Relaxed structures: BiSbS3

In a sheet of BiSbS3, every Bi atom was replaced by Ga or As. Each began in the structure of BiSbS3, and the atoms and the in-plane lattice relaxed within its symmetry.

A sheet of GaSbS3, unstable to distortion according to a learned potential, relaxed in PBEsol (VASP):
5
Lattice="3.6911 0 0 -1.8455 3.1966 0 0 0 19.0549" pbc="T T F"
S 0 2.131 6.699
Ga 1.846 1.066 7.776
S 0 0 9.39
Sb 0 2.131 11.221
S 1.846 1.066 12.732
